Relaxed structures: Mo6PtAg

In Mo6PtAg, one Pt atom in 4 was replaced by Ni or Au. All runs used one cell of 32 atoms, in which the atoms and the lattice relaxed.

Mo6PtAg (Pm-3), relaxed in BEEF-vdW (VASP):
{"group": "Pm-3", "cell": {"a": 5.038}, "sites": [["Ag", "1a", 0, 0, 0], ["Mo", "6f", 0, 0.5, 0.2517], ["Pt", "1b", 0.5, 0.5, 0.5]]}

Ni substituting for Pt in Mo6PtAg (Pm-3), 1 in 4, relaxed in r2SCAN (VASP):
{"group": "Im-3", "cell": {"a": 9.982}, "sites": [["Ag", "8c", 0.25, 0.25, 0.25], ["Mo", "24g", 0, 0.1221, 0.2449], ["Mo", "24g", 0, 0.3764, 0.2506], ["Ni", "2a", 0, 0, 0], ["Pt", "6b", 0, 0, 0.5]]}

Ni substituting for Pt in Mo6PtAg (Pm-3), 1 in 4, relaxed in PBEsol (Quantum ESPRESSO):
{"group": "Im-3", "cell": {"a": 9.903}, "sites": [["Ag", "8c", 0.25, 0.25, 0.25], ["Mo", "24g", 0, 0.1227, 0.2453], ["Mo", "24g", 0, 0.3758, 0.2503], ["Ni", "2a", 0, 0, 0], ["Pt", "6b", 0, 0, 0.5]]}

Ni substituting for Pt in Mo6PtAg (Pm-3), 1 in 4, relaxed in BEEF-vdW (VASP):
{"group": "Im-3", "cell": {"a": 10.05}, "sites": [["Ag", "8c", 0.25, 0.25, 0.25], ["Mo", "24g", 0, 0.122, 0.2451], ["Mo", "24g", 0, 0.3766, 0.2504], ["Ni", "2a", 0, 0, 0], ["Pt", "6b", 0, 0, 0.5]]}

Au substituting for Pt in Mo6PtAg (Pm-3), 1 in 4, relaxed in r2SCAN (VASP):
{"group": "Im-3", "cell": {"a": 10.02}, "sites": [["Ag", "8c", 0.25, 0.25, 0.25], ["Au", "2a", 0, 0, 0], ["Mo", "24g", 0, 0.1246, 0.2516], ["Mo", "24g", 0, 0.376, 0.2505], ["Pt", "6b", 0, 0, 0.5]]}

Au substituting for Pt in Mo6PtAg (Pm-3), 1 in 4, relaxed in PBEsol (Quantum ESPRESSO):
{"group": "Im-3", "cell": {"a": 9.942}, "sites": [["Ag", "8c", 0.25, 0.25, 0.25], ["Au", "2a", 0, 0, 0], ["Mo", "24g", 0, 0.1248, 0.2518], ["Mo", "24g", 0, 0.3757, 0.2503], ["Pt", "6b", 0, 0, 0.5]]}

Au substituting for Pt in Mo6PtAg (Pm-3), 1 in 4, relaxed in BEEF-vdW (VASP):
{"group": "Im-3", "cell": {"a": 10.089}, "sites": [["Ag", "8c", 0.25, 0.25, 0.25], ["Au", "2a", 0, 0, 0], ["Mo", "24g", 0, 0.1245, 0.252], ["Mo", "24g", 0, 0.376, 0.2503], ["Pt", "6b", 0, 0, 0.5]]}
